Crystal record: BiCrO3 (R-3c)

This crystal was modelled from LaCoO3 (R-3c) by replacing Co by Cr, then replacing La by Bi.

Structure relaxed by PBEsol in our DFT code. Also run on that structure: PBEsol+SOC (VASP). Relaxed separately: the hybrid HSE06 (our DFT code).

Computing times, on virtual CPUs of a shared AMD EPYC server
Method | k-points | One run
PBEsol (our DFT code) | 7×7×7 | 65 s on 1 CPU
PBEsol+SOC (VASP) | 7×7×7 | not given
SCAN+rVV10 (VASP) | 7×7×7 | not given
r2SCAN (our DFT code) | 7×7×7 | 81 s on 1 CPU
PBE0 (our DFT code) | 3×3×3 | 44 s on 1 CPU
HSE06 (our DFT code) | 7×7×7 | 1.8 min on 12 CPUs
PBEsol+DMFT (w2dynamics) | 8×8×8 | not given
One run is the wall time to compute the 10-atom cell from scratch, at fixed geometry with those k-points, plus any analysis of its bands, orbitals and charges, which differs between methods. Semilocal runs correct the energies, forces and stresses of PBE0 (our DFT code) for a coarse k-mesh, and a single run's time leaves them out. DMFT's k-points and times are for primitive cells, which can have fewer atoms, and one run covers its bands and all the iterations of its loop.

A machine-learned potential finds that this structure, once disturbed, distorts and gains at least 24 meV per atom. Bulk BiCrO3 was computed with parallel spins. At its relaxed geometry under PBEsol, the lower of two antiparallel starts ends about 95 meV per magnetic atom lower, so the moment, gap and stability given are not the ground state's.

The crystal is trigonal (R-3c). Its primitive cell in fractional coordinates:
a, b, c = 5.359, 5.359, 5.359 Å; α, β, γ = 62.03°, 62.03°, 62.03°
O 0.672 0.828 0.25
O 0.328 0.172 0.75
O 0.25 0.672 0.828
O 0.75 0.328 0.172
O 0.828 0.25 0.672
O 0.172 0.75 0.328
Cr 0 0 0
Cr 0.5 0.5 0.5
Bi 0.25 0.25 0.25
Bi 0.75 0.75 0.75

At 0 K, PBEsol finds it unstable in this magnetic order.

Property | PBEsol | HSE06 | PBEsol+SOC
Band gap (eV) | 0.31 | 2.49 | 0.21
Formation energy (eV/atom) | −1.579 | −1.654 | n/a
Spin moment per atom (μB) | 0.60 | 0.60 | 0.60
Volume per atom (Å³) | 11.38 | 11.49 | n/a

In PBEsol the valence edge is mainly Cr d; the conduction edge is mainly Bi p and Cr d. PBE0 typically makes a semiconductor's gap 0.5 eV too wide. The hybrid PBE0 in our DFT code disagrees on the band gap, giving 3.33 eV. Dynamical mean-field theory (PBEsol+DMFT in w2dynamics; U = 5.7 eV and J = 0.7 eV on Cr d; a static U of 8 eV on O p) describes the paramagnet at 600 K. Such results depend on U and J, and a gap is typically 0.6 eV off. The paramagnet is an insulator, whose states are 75% Cr d just below the gap and 52% just above. It has a gap of about 2.3 eV and unscreened d moments of up to 2.9 μB.